Relaxed structures: CoFe

One point defect at a time was put into CoFe: Fe vacancy; Co vacancy. The perfect cell has 32 atoms. Its lattice was held, and the atoms relaxed.

A neutral Fe vacancy in CoFe (Pm-3m), 32-atom cell, spin-polarized, relaxed in PBE (Quantum ESPRESSO):
{"group": "Fm-3m", "cell": {"a": 11.382}, "sites": [["Co", "32f", 0.1243, 0.1243, 0.1243], ["Co", "32f", 0.1247, 0.1247, 0.3753], ["Fe", "4b", 0, 0, 0.5], ["Fe", "8c", 0.25, 0.25, 0.25], ["Fe", "24d", 0, 0.25, 0.25], ["Fe", "24e", 0, 0, 0.2478]]}

A neutral Co vacancy in CoFe (Pm-3m), 32-atom cell, spin-polarized, relaxed in PBE (Quantum ESPRESSO):
{"group": "Fm-3m", "cell": {"a": 11.382}, "sites": [["Co", "4b", 0, 0, 0.5], ["Co", "8c", 0.25, 0.25, 0.25], ["Co", "24d", 0, 0.25, 0.25], ["Co", "24e", 0, 0, 0.2522], ["Fe", "32f", 0.121, 0.121, 0.121], ["Fe", "32f", 0.1258, 0.1258, 0.3743]]}
